Crystal record: WV2S4Se2 (P3m1)

The starting structure is a calculated one from the Alexandria database (agm004562571).

The geometry is from r2SCAN+D3(BJ) (VASP, 500 eV cutoff) under symmetry constraints. Single-point runs followed with the hybrid HSE06+D3(BJ) (VASP). Values from rev-vdW-DF2 (VASP) follow a separate relaxation.

Computing times, on virtual CPUs of a shared Intel Xeon server
Method | k-points | One run
r2SCAN+D3(BJ) (VASP) | 12×12×2 | not given
rev-vdW-DF2 (VASP) | 12×12×2 | not given
r2SCAN+rVV10 (VASP) | 12×12×2 | not given
HSE06+D3(BJ) (VASP) | 12×12×2 | not given
PBEsol+DMFT (w2dynamics) | 12×12×2 | 18 min on 8 CPUs
One run is the wall time to compute the 9-atom cell from scratch, at fixed geometry with those k-points, plus any analysis of its bands, orbitals and charges, which differs between methods. HSE06+D3(BJ) (VASP) takes its exact exchange from every second k-point along each axis. DMFT's k-points and times are for primitive cells, which can have fewer atoms, and one run covers its bands and all the iterations of its loop.

A machine-learned potential finds that this structure, once disturbed, distorts and gains at least 12 meV per atom. r2SCAN+D3(BJ) tends to overstate a metal's moments. The formation energy's elemental references include the S8 molecule. HSE06+D3(BJ) tends to make a metal's bands too wide and its moments too large, so a GGA is often nearer to measurement. The density of states is a broadened average over interpolated bands, and can be 20% or more from the value at the Fermi level itself. The spins were started parallel, and another order may lie lower.

Property | Method and value
Formation energy (eV/atom) | r2SCAN+D3(BJ) gives −0.920, rev-vdW-DF2 gives −0.860
Spin moment per atom (μB) | r2SCAN+D3(BJ) gives 0.21, HSE06+D3(BJ) gives 0.23, rev-vdW-DF2 gives 0.16
Volume per atom (Å³) | r2SCAN+D3(BJ) gives 19.02, rev-vdW-DF2 gives 18.79
Density of states at E_F (states/eV per atom) | r2SCAN+D3(BJ) gives 0.22, HSE06+D3(BJ) gives 0.05, rev-vdW-DF2 gives 0.47

It has no band gap in r2SCAN+D3(BJ), and the states at the Fermi level are mainly V d. It has none in HSE06+D3(BJ) either. BEEF-vdW in the program VASP disagrees on the volume per atom, giving 20.59 Å³. Dynamical mean-field theory (PBEsol+DMFT in w2dynamics; U = 4.9 eV and J = 0.64 eV on V d; a static U of 3 eV on S p and 3 eV on Se p) describes the paramagnet at 600 K. Such results depend on U and J, and some true Mott insulators stay metals. The paramagnet is a metal whose quasiparticles are damped, so its mass enhancement is rough. It has a mass enhancement of 1.5 and no large unscreened d moment.

The crystal is trigonal (P3m1). Its primitive cell in fractional coordinates:
a, b, c = 3.217, 3.217, 19.099 Å; α, β, γ = 90°, 90°, 120°
S 0 0 0.2375
S 0 0 0.3911
S 0.3333 0.6667 0.0776
S 0.3333 0.6667 0.9239
V 0 0 0.0008
V 0.3333 0.6667 0.3143
Se 0.3333 0.6667 0.5543
Se 0.3333 0.6667 0.7321
W 0 0 0.6432